Crystal record: HfCoB (Pmma)

The starting structure is that of TaRuB (Pmma), with Ru replaced by Co, and Ta replaced by Hf.

Method
VASP relaxed the atoms and the lattice in PBE, with PBE PAW potentials (B, Co, Hf_pv), a 520 eV cutoff, Gaussian smearing of 0.1 eV and 3×8×5 k-points along the computed cell's own vectors. The spins are collinear and spin–orbit coupling is left out, so no moment has an orbital part. An atom's moment is the part within a sphere round it, so the atoms' moments needn't add up to the cell's.

Computing times, on virtual CPUs of a shared Intel Xeon server
Method | k-points | Work | Runs | Total CPU time
PBE (VASP) | 3×8×5 | 1 cell of 18 atoms, relaxed | 4 | 2 h
A total includes any relaxation, mostly from another method's geometry, and further runs for band edges, spin states, other properties or references, whose cells and meshes can differ.

The PBE formation energy is against the pure elements, each relaxed by the same method, and has no fitted corrections. In a test on known compounds, such values lay typically 0.05 eV per atom from measured enthalpies, and over 0.18 in one case of ten. It doesn't show whether the crystal is stable against other compounds.

Structure
The crystal is orthorhombic (Pmma). Its 18-atom cell in POSCAR format:
HfCoB
1.0
10.5887 0 0
0 3.3025 0
0 0 6.0931
B Co Hf
6 6 6
Direct
0.0834 0.5 0.0457
0.9166 0.5 0.9543
0.4166 0.5 0.0457
0.5834 0.5 0.9543
0.25 0 0.5462
0.75 0 0.4538
0.1331 0.5 0.4235
0.8669 0.5 0.5765
0.3669 0.5 0.4235
0.6331 0.5 0.5765
0.25 0.5 0.7795
0.75 0.5 0.2205
0.9555 0 0.2481
0.0445 0 0.7519
0.5445 0 0.2481
0.4555 0 0.7519
0.25 0 0.1348
0.75 0 0.8652

Spin moments in μB, in the same order of atoms:
PBE: 0.00 0.00 0.00 0.00 0.00 0.00 0.00 0.00 0.00 0.00 0.00 0.00 0.00 0.00 0.00 0.00 0.00 0.00

Results
Property | Method and value
Net spin moment of the 18-atom cell | PBE gives 0.00 μB
Formation energy | PBE gives −0.668 eV/atom
Volume | PBE gives 11.84 Å³ per atom

In PBE the state given has no atom with a moment of 0.1 μB or more, and no gap or one of under 0.1 eV. Its spins started with sizes of 2.5 μB on Co. The crystal was first relaxed from a start with parallel spins, and two other patterns of signs were then tried at that geometry. Both ended with much the same moments as the first. An order that wasn't tried may lie lower. The relaxation kept the symmetry of the atoms and their starting spins. Any distortions of under 0.02 Å were then averaged out.